Relaxed structures: Ru5Pt3Ag2

A uniaxial stress strained Ru5Pt3Ag2 along [100]. Positive strain is tensile. Indices refer to the conventional cell of the ordered crystal (Cmmm). On the tetragonal axes of the simpler crystal in which Ag and Pt aren't told apart, [100] is of the type <110>. The atoms and the rest of the lattice relaxed, so that the only stress is the imposed one.

Ru5Pt3Ag2 (Cmmm), spin-polarized, unstable to distortion according to a learned potential, relaxed in PBE:
{"group": "Cmmm", "cell": {"a": 3.875, "b": 19.429, "c": 3.998}, "sites": [["Ag", "4j", 0, 0.1008, 0.5], ["Pt", "2c", 0, 0.5, 0.5], ["Pt", "4j", 0, 0.2996, 0.5], ["Ru", "2a", 0, 0, 0], ["Ru", "4i", 0, 0.2042, 0], ["Ru", "4i", 0, 0.4019, 0]]}

Ru5Pt3Ag2 (Cmmm), -3% uniaxial strain along [100], spin-polarized, relaxed in PBE:
{"group": "Cmmm", "cell": {"a": 3.759, "b": 19.601, "c": 4.054}, "sites": [["Ag", "4j", 0, 0.1007, 0.5], ["Pt", "2c", 0, 0.5, 0.5], ["Pt", "4j", 0, 0.2997, 0.5], ["Ru", "2a", 0, 0, 0], ["Ru", "4i", 0, 0.2044, 0], ["Ru", "4i", 0, 0.4021, 0]]}

Ru5Pt3Ag2 (Cmmm), -1.5% uniaxial strain along [100], spin-polarized, relaxed in PBE:
{"group": "Cmmm", "cell": {"a": 3.817, "b": 19.511, "c": 4.025}, "sites": [["Ag", "4j", 0, 0.1007, 0.5], ["Pt", "2c", 0, 0.5, 0.5], ["Pt", "4j", 0, 0.2996, 0.5], ["Ru", "2a", 0, 0, 0], ["Ru", "4i", 0, 0.2043, 0], ["Ru", "4i", 0, 0.402, 0]]}

Ru5Pt3Ag2 (Cmmm), +1.5% uniaxial strain along [100], spin-polarized, relaxed in PBE:
{"group": "Cmmm", "cell": {"a": 3.934, "b": 19.359, "c": 3.972}, "sites": [["Ag", "4j", 0, 0.1008, 0.5], ["Pt", "2c", 0, 0.5, 0.5], ["Pt", "4j", 0, 0.2995, 0.5], ["Ru", "2a", 0, 0, 0], ["Ru", "4i", 0, 0.2041, 0], ["Ru", "4i", 0, 0.4019, 0]]}

Ru5Pt3Ag2 (Cmmm), +3% uniaxial strain along [100], spin-polarized, relaxed in PBE:
{"group": "Cmmm", "cell": {"a": 3.992, "b": 19.298, "c": 3.946}, "sites": [["Ag", "4j", 0, 0.1009, 0.5], ["Pt", "2c", 0, 0.5, 0.5], ["Pt", "4j", 0, 0.2995, 0.5], ["Ru", "2a", 0, 0, 0], ["Ru", "4i", 0, 0.2041, 0], ["Ru", "4i", 0, 0.4019, 0]]}

Ru5Pt3Ag2 (Cmmm), +3% uniaxial strain along [100], other dimensions held, spin-polarized, relaxed in PBE:
{"group": "Cmmm", "cell": {"a": 3.992, "b": 19.429, "c": 3.998}, "sites": [["Ag", "4j", 0, 0.101, 0.5], ["Pt", "2c", 0, 0.5, 0.5], ["Pt", "4j", 0, 0.2995, 0.5], ["Ru", "2a", 0, 0, 0], ["Ru", "4i", 0, 0.2048, 0], ["Ru", "4i", 0, 0.4024, 0]]}
